Crystal record: BaRh3Al2 (P6/mmm)

BaRh3Al2 was built from BaRh3Sn2 (P6/mmm) by replacing Sn by Al.

How was it computed?
The geometry is from r2SCAN (500 eV cutoff) under symmetry constraints. Values from PBEsol follow a separate relaxation.

Computing times, on virtual CPUs of a shared AMD EPYC server
Method | k-points | One run
r2SCAN | 8×8×10 | 40 s on 1 CPU
PBEsol | 8×8×10 | 26 s on 1 CPU
r2SCAN+SOC | 8×8×10 | 62 s on 1 CPU
HSE06 | 7×7×8 | 50 s on 4 CPUs
HISS | 7×7×8 | 44 s on 4 CPUs
PBEsol+DMFT (w2dynamics) | 12×10×10 | not given
One run is the wall time to compute the 6-atom cell from scratch, at fixed geometry with those k-points, plus any analysis of its bands, orbitals and charges, which differs between methods. DMFT's k-points and times are for primitive cells, which can have fewer atoms, and one run covers its bands and all the iterations of its loop.

The plasma energy is the unscreened one, from the bands' slopes on the Fermi surface, which was sampled on a fine grid of its own, and not on the k-mesh. It is not the plasmon's energy, which is shifted by transitions between bands. Among metals that have been measured, Drude fits to optical data mostly come within 10% of such values for simple and noble metals. They are up to about 40% lower for transition metals and their compounds, and lower still for strongly correlated ones. The mean over directions is a root mean square, and can be far from the value in any one direction: here the values in the basal plane and along c differ by a factor of up to 2.1. The product ρλ of resistivity and mean free path follows from the Fermi surface alone, which was sampled on a fine grid of its own, and not on the k-mesh. It assumes one mean free path λ for all electrons, and gives neither ρ nor λ by itself. The smaller it is, the less resistivity a thin film's or wire's surfaces add. As a guide to real films it is rough: among metals that have been measured, fits to resistivity against thickness match it for some, and are larger for most, at times tenfold. The mean over directions is a harmonic one, and can be far from the value in any one direction: here the values in the basal plane and along c differ by a factor of up to 3.3.

What does the calculation predict?
Property | Method and value
Formation energy (eV/atom) | r2SCAN gives −0.737, PBEsol gives −0.660
Volume per atom (Å³) | r2SCAN gives 18.27, PBEsol gives 17.88
Drude plasma energy (mean over directions), in eV | r2SCAN gives 5.21, PBEsol gives 5.12
Resistivity times mean free path, ρλ (mean over directions), in 10⁻¹⁶ Ω m² | r2SCAN gives 13.7, PBEsol gives 13.5

It has no band gap in r2SCAN. It has none in HSE06 or HISS either. Dynamical mean-field theory (PBEsol+DMFT in w2dynamics; U = 4.5 eV and J = 0.67 eV on Rh d) describes the paramagnet at 600 K. Such results depend on U and J. The paramagnet is a Fermi liquid. It has a mass enhancement of 1.1 and no large unscreened d moment.

What is known of its stability?
At 0 K, the machine-learned potential SevenNet-0 finds a vibration that is very soft or unstable.

Where are the atoms?
The crystal is hexagonal, P6/mmm (No. 191), with a = 5.888 Å, c = 3.652 Å. Its sites are Rh 3g (0, 1/2, 1/2); Al 2c (1/3, 2/3, 0); Ba 1a (0, 0, 0).